Relaxed structures: SnSiGe2

In SnSiGe2, one Si atom in 9 (site 2 of 3) was replaced by B, Al or Ga. All runs used one cell of 36 atoms, in which the atoms and the lattice relaxed.

SnSiGe2 (P3m1), relaxed in PBEsol (GPAW):
{"group": "P3m1", "cell": {"a": 4.107, "c": 20.352}, "sites": [["Ge", "1a", 0, 0, 0.1716], ["Ge", "1a", 0, 0, 0.5057], ["Ge", "1a", 0, 0, 0.8148], ["Ge", "1c", "2/3", "1/3", 0.3513], ["Ge", "1c", "2/3", "1/3", 0.6611], ["Ge", "1c", "2/3", "1/3", 0.9931], ["Si", "1a", 0, 0, 0.3861], ["Si", "1a", 0, 0, 0.6964], ["Si", "1c", "2/3", "1/3", 0.5418], ["Sn", "1a", 0, 0, 0.0427], ["Sn", "1c", "2/3", "1/3", 0.221], ["Sn", "1c", "2/3", "1/3", 0.8642]]}

B substituting for Si (site 2 of 3) in SnSiGe2 (P3m1), 1 in 9, relaxed in PBEsol (GPAW):
{"group": "P31m", "cell": {"a": 7.015, "c": 20.382}, "sites": [["B", "1a", 0, 0, 0.3879], ["Ge", "1a", 0, 0, 0.1684], ["Ge", "1a", 0, 0, 0.493], ["Ge", "1a", 0, 0, 0.8149], ["Ge", "2b", "1/3", "2/3", 0.176], ["Ge", "2b", "1/3", "2/3", 0.5034], ["Ge", "2b", "1/3", "2/3", 0.812], ["Ge", "3c", 0, 0.298, 0.3571], ["Ge", "3c", 0, 0.3308, 0.6573], ["Ge", "3c", 0, 0.3382, 0.9936], ["Si", "1a", 0, 0, 0.697], ["Si", "2b", "1/3", "2/3", 0.3845], ["Si", "2b", "1/3", "2/3", 0.6942], ["Si", "3c", 0, 0.3287, 0.5382], ["Sn", "1a", 0, 0, 0.0405], ["Sn", "2b", "1/3", "2/3", 0.047], ["Sn", "3c", 0, 0.3256, 0.2266], ["Sn", "3c", 0, 0.3361, 0.8651]]}

Al substituting for Si (site 2 of 3) in SnSiGe2 (P3m1), 1 in 9, relaxed in PBEsol (GPAW):
{"group": "P31m", "cell": {"a": 7.1, "c": 20.462}, "sites": [["Al", "1a", 0, 0, 0.6157], ["Ge", "1a", 0, 0, 0.1867], ["Ge", "1a", 0, 0, 0.4936], ["Ge", "1a", 0, 0, 0.8252], ["Ge", "2b", "1/3", "2/3", 0.1845], ["Ge", "2b", "1/3", "2/3", 0.4954], ["Ge", "2b", "1/3", "2/3", 0.8307], ["Ge", "3c", 0, 0.6578, 0.6486], ["Ge", "3c", 0, 0.6646, 0.3393], ["Ge", "3c", 0, 0.6701, 0.0066], ["Si", "1a", 0, 0, 0.3045], ["Si", "2b", "1/3", "2/3", 0.3023], ["Si", "2b", "1/3", "2/3", 0.6154], ["Si", "3c", 0, 0.6674, 0.4582], ["Sn", "1a", 0, 0, 0.9542], ["Sn", "2b", "1/3", "2/3", 0.9589], ["Sn", "3c", 0, 0.6609, 0.7778], ["Sn", "3c", 0, 0.6686, 0.1347]]}

Ga substituting for Si (site 2 of 3) in SnSiGe2 (P3m1), 1 in 9, relaxed in PBEsol (GPAW):
{"group": "P31m", "cell": {"a": 7.1, "c": 20.447}, "sites": [["Ga", "1a", 0, 0, 0.3852], ["Ge", "1a", 0, 0, 0.1744], ["Ge", "1a", 0, 0, 0.5064], ["Ge", "1a", 0, 0, 0.8131], ["Ge", "2b", "1/3", "2/3", 0.1697], ["Ge", "2b", "1/3", "2/3", 0.5049], ["Ge", "2b", "1/3", "2/3", 0.8151], ["Ge", "3c", 0, 0.3303, 0.9932], ["Ge", "3c", 0, 0.3352, 0.6607], ["Ge", "3c", 0, 0.3394, 0.3517], ["Si", "1a", 0, 0, 0.6953], ["Si", "2b", "1/3", "2/3", 0.385], ["Si", "2b", "1/3", "2/3", 0.6972], ["Si", "3c", 0, 0.3327, 0.5417], ["Sn", "1a", 0, 0, 0.0454], ["Sn", "2b", "1/3", "2/3", 0.0413], ["Sn", "3c", 0, 0.3315, 0.865], ["Sn", "3c", 0, 0.3383, 0.2223]]}
